Relaxed structures: AgInHfS3

Films of AgInHfS3 with (010) faces were cut to different thicknesses. Each has the bulk's composition, and bare surfaces. Indices refer to the conventional cell of the ordered crystal (Cmcm). The in-plane lattice was held at the bulk's, and all atoms relaxed.

The (010) surface of AgInHfS3 (Cmcm), 7.5 Å film, relaxed in PBEsol (VASP):
12
Lattice="9.9338 0 0 0 3.5956 0 0 0 18.6438" pbc="T T F"
In 7.45 0 6.422
S 0.193 0 7.538
S 4.774 0 7.538
Ag 2.483 0 8.167
S 7.45 1.798 8.556
Hf 0 1.798 9.322
Hf 4.967 1.798 9.322
S 2.483 1.798 10.087
Ag 7.45 0 10.477
S 5.159 0 11.106
S 9.741 0 11.106
In 2.483 0 12.222

The (010) surface of AgInHfS3 (Cmcm), 15.0 Å film, relaxed in PBEsol (VASP):
24
Lattice="9.9338 0 0 0 3.5956 0 0 0 26.1594" pbc="T T F"
In 7.45 0 6.624
S 0.208 0 7.485
S 4.759 0 7.485
Ag 2.483 0 8.135
S 7.45 1.798 8.753
Hf 4.995 1.798 9.263
Hf 9.905 1.798 9.263
S 2.483 1.798 10.083
S 5.206 0 11.03
S 9.694 0 11.03
Ag 7.45 0 11.911
In 2.483 0 12.089
In 7.45 1.798 14.071
Ag 2.483 1.798 14.249
S 0.24 1.798 15.13
S 4.727 1.798 15.13
S 7.45 0 16.076
Hf 0.028 0 16.896
Hf 4.938 0 16.896
S 2.483 0 17.407
Ag 7.45 1.798 18.024
S 5.175 1.798 18.674
S 9.726 1.798 18.674
In 2.483 1.798 19.535

The (010) surface of AgInHfS3 (Cmcm), 22.5 Å film, relaxed in PBEsol (VASP):
36
Lattice="9.9338 0 0 0 3.5956 0 0 0 33.6749" pbc="T T F"
In 7.45 0 6.593
S 0.197 0 7.486
S 4.77 0 7.486
Ag 2.483 0 8.055
S 7.45 1.798 8.729
Hf 5.016 1.798 9.263
Hf 9.885 1.798 9.263
S 2.483 1.798 10.04
S 5.245 0 11.023
S 9.656 0 11.023
In 2.483 0 12.003
Ag 7.45 0 12.062
Ag 2.483 1.798 14.136
In 7.45 1.798 14.239
S 0.276 1.798 15.098
S 4.691 1.798 15.098
S 7.45 0 16.221
Hf 0 0 16.837
Hf 4.967 0 16.837
S 2.483 0 17.454
S 5.243 1.798 18.576
S 9.658 1.798 18.576
In 2.483 1.798 19.435
Ag 7.45 1.798 19.539
Ag 2.483 0 21.613
In 7.45 0 21.672
S 0.278 0 22.652
S 4.689 0 22.652
S 7.45 1.798 23.634
Hf 0.049 1.798 24.412
Hf 4.918 1.798 24.412
S 2.483 1.798 24.946
Ag 7.45 0 25.62
S 5.164 0 26.189
S 9.737 0 26.189
In 2.483 0 27.082
